Relaxed structures: In3Ga3P2As4

One point defect at a time was put into In3Ga3P2As4: In-on-As antisite (site 1 of 4); As vacancy (site 3 of 4); As vacancy (site 4 of 4). The perfect cell has 24 atoms. Its lattice was held, and the atoms relaxed.

In3Ga3P2As4 (P1), relaxed in r2SCAN:
24
Lattice="0 8.2161 0 2.377 -4.1081 -6.727 -10.7131 -2.054 -0.0059" pbc="T T T"
P -1.216 -2.054 -6.719
P -1.216 2.054 -6.719
Ga -1.226 -2.054 -4.271
Ga -1.226 2.054 -4.271
In -8.347 -2.054 -4.201
In -4.714 0 -4.249
In -8.347 2.054 -4.201
In -4.714 4.108 -4.249
As 1.043 -2.054 -3.425
As 1.043 2.054 -3.425
As -2.281 0 -3.328
As -2.281 4.108 -3.328
As -5.937 -2.054 -3.231
As -5.937 2.054 -3.231
In -9.475 0 -0.858
In -9.475 4.108 -0.858
Ga -2.472 0 -0.812
Ga -5.876 2.054 -0.771
Ga -2.472 4.108 -0.812
Ga -5.876 6.162 -0.771
P -7.005 0 -0.079
P -7.005 4.108 -0.079
As -0.123 0 -0.04
As -0.123 4.108 -0.04

In3Ga3P2As4 (P1), relaxed in PBEsol:
24
Lattice="0 8.1914 0 2.3687 -4.0957 -6.7081 -10.68 -2.0479 -0.0074" pbc="T T T"
P -1.212 -2.048 -6.702
P -1.212 2.048 -6.702
Ga -1.231 -2.047 -4.268
Ga -1.231 2.048 -4.268
In -8.315 -2.048 -4.192
In -4.699 0 -4.243
In -8.315 2.047 -4.192
In -4.699 4.096 -4.243
As 1.036 -2.048 -3.413
As 1.036 2.047 -3.413
As -2.275 0.001 -3.318
As -2.275 4.096 -3.318
As -5.918 -2.048 -3.219
As -5.918 2.048 -3.219
In -9.438 0 -0.855
In -9.438 4.095 -0.855
Ga -2.474 0 -0.809
Ga -5.858 2.048 -0.763
Ga -2.474 4.096 -0.809
Ga -5.858 6.144 -0.763
P -6.983 0 -0.08
P -6.983 4.096 -0.08
As -0.124 -0.001 -0.041
As -0.124 4.095 -0.041

A neutral In-on-As antisite (site 1 of 4) in In3Ga3P2As4 (P1), 24-atom cell, relaxed in r2SCAN:
24
Lattice="0 8.2161 0 2.377 -4.1081 -6.727 -10.7131 -2.054 -0.0059" pbc="T T T"
P -1.231 -2.023 -6.697
P -1.286 2.025 -6.727
Ga -1.247 -2.047 -4.269
In -4.722 -0.012 -4.29
Ga -1.274 2.049 -4.281
In -4.714 4.127 -4.256
In -8.347 -2.054 -4.247
In -8.248 2.039 -4.052
As 1.044 -2.057 -3.451
As 1.026 2.043 -3.442
As -2.317 -0.005 -3.332
As -2.287 4.115 -3.326
As -5.956 -2.046 -3.245
As -5.847 2.052 -3.176
In -9.335 0.012 -0.858
In -9.389 4.091 -0.873
Ga -2.643 -0.006 -0.805
Ga -2.49 4.11 -0.816
Ga -5.902 6.136 -0.782
Ga -5.822 2.087 -0.732
P -6.918 0.03 -0.08
P -6.993 4.084 -0.106
As -0.112 4.1 -0.089
In -0.254 0.013 -0.043

A neutral In-on-As antisite (site 1 of 4) in In3Ga3P2As4 (P1), 24-atom cell, relaxed in PBEsol:
24
Lattice="0 8.1914 0 2.3687 -4.0957 -6.7081 -10.68 -2.0479 -0.0074" pbc="T T T"
P -1.226 -2.016 -6.675
P -1.282 2.018 -6.707
In -8.314 -2.052 -4.25
Ga -1.245 -2.042 -4.258
In -4.7 -0.015 -4.284
Ga -1.278 2.044 -4.274
In -4.699 4.117 -4.252
In -8.215 2.026 -4.027
As 1.045 -2.052 -3.443
As 1.022 2.028 -3.439
As -2.302 -0.006 -3.309
As -2.279 4.103 -3.314
As -5.935 -2.039 -3.237
As -5.815 2.045 -3.166
In -9.306 0.004 -0.864
In -9.366 4.096 -0.871
Ga -2.653 -0.005 -0.8
Ga -2.487 4.097 -0.813
Ga -5.888 6.118 -0.778
Ga -5.808 2.082 -0.725
P -6.899 0.03 -0.084
P -6.976 4.074 -0.109
As -0.107 4.088 -0.103
In -0.265 0.021 -0.026

A neutral As vacancy (site 3 of 4) in In3Ga3P2As4 (P1), 24-atom cell, relaxed in r2SCAN:
23
Lattice="0 8.2161 0 2.377 -4.1081 -6.727 -10.7131 -2.054 -0.0059" pbc="T T T"
P -1.2 -2.073 -6.689
P -1.21 2.052 -6.717
In -7.693 2.15 -4.277
Ga -1.169 2.111 -4.259
Ga -1.27 -2.112 -4.222
In -4.899 0.235 -4.166
In -5.059 3.856 -4.229
In -8.454 -2.032 -4.142
As 1.208 2.296 -3.562
As 1.135 6 -3.523
As -2.486 4.042 -3.357
As -5.967 -2.045 -3.271
As -2.305 0.042 -3.336
In -9.508 0.036 -1
In -9.498 4.053 -0.95
Ga -2.442 -0.027 -0.806
Ga -2.482 4.113 -0.829
Ga -5.851 6.148 -0.817
Ga -5.905 2.028 -0.305
P -7.05 -0.035 -0.095
As -0.049 -0.002 -0.096
P -7.027 4.099 -0.072
As -0.149 4.09 -0.021

A neutral As vacancy (site 3 of 4) in In3Ga3P2As4 (P1), 24-atom cell, relaxed in PBEsol:
23
Lattice="0 8.1914 0 2.3687 -4.0957 -6.7081 -10.68 -2.0479 -0.0074" pbc="T T T"
P -1.211 -2.059 -6.678
P -1.213 2.051 -6.702
Ga -1.155 2.11 -4.257
Ga -1.284 -2.093 -4.222
In -4.87 0.263 -4.182
In -7.613 2.099 -4.195
In -4.997 3.84 -4.222
In -8.434 -2.051 -4.13
As 1.212 2.273 -3.54
As 1.135 5.938 -3.544
As -5.942 -2.035 -3.287
As -2.293 0.059 -3.326
As -2.462 4.037 -3.341
In -9.501 0.019 -0.981
In -9.488 4.062 -0.974
Ga -2.438 -0.019 -0.792
Ga -2.48 4.105 -0.817
Ga -5.841 6.132 -0.828
Ga -5.911 2.032 -0.325
P -7.045 -0.041 -0.099
P -7.026 4.107 -0.088
As -0.057 -0.006 -0.034
As -0.147 4.087 -0.022

A neutral As vacancy (site 4 of 4) in In3Ga3P2As4 (P1), 24-atom cell, relaxed in r2SCAN:
23
Lattice="0 8.2161 0 2.377 -4.1081 -6.727 -10.7131 -2.054 -0.0059" pbc="T T T"
P -1.267 2.067 -6.722
Ga -1.511 -2.137 -4.298
Ga -1.378 2.117 -4.254
In -4.848 0.016 -4.245
In -8.29 2.107 -4.163
In -3.877 4.158 -4.231
In -8.395 -2.129 -4.142
As 0.837 -2.128 -3.452
As 1.01 2.09 -3.421
As -5.778 2.28 -3.354
As -5.83 -2.228 -3.343
As -2.377 0.009 -3.343
Ga -5.913 2.072 -0.909
In -9.51 4.117 -0.887
Ga -5.914 6.152 -0.89
In -9.434 -0.026 -0.831
Ga -2.455 -0.001 -0.837
Ga -2.534 4.096 -0.344
P -6.927 0.009 -0.091
P -7.036 4.105 -0.108
As -0.13 0.002 -0.015
P -3.66 2.027 -0.013
As -0.139 4.089 -0.024

A neutral As vacancy (site 4 of 4) in In3Ga3P2As4 (P1), 24-atom cell, relaxed in PBEsol:
23
Lattice="0 8.1914 0 2.3687 -4.0957 -6.7081 -10.68 -2.0479 -0.0074" pbc="T T T"
P -1.27 2.068 -6.697
Ga -1.526 -2.148 -4.288
In -4.842 0.017 -4.226
In -8.257 2.1 -4.152
Ga -1.395 2.131 -4.238
In -3.828 4.145 -4.216
In -8.358 -2.125 -4.138
As 0.828 -2.121 -3.451
As 1.004 2.08 -3.41
As -5.8 -2.243 -3.332
As -2.369 0.007 -3.34
As -5.754 2.297 -3.348
Ga -5.899 2.066 -0.906
In -9.469 4.107 -0.896
Ga -5.899 6.132 -0.882
In -9.395 -0.028 -0.826
Ga -2.463 -0.001 -0.839
Ga -2.536 4.084 -0.361
P -6.904 0.008 -0.08
P -7.016 4.092 -0.098
As -0.134 -0.001 -0.015
P -3.655 2.017 -0.012
As -0.135 4.08 -0.03
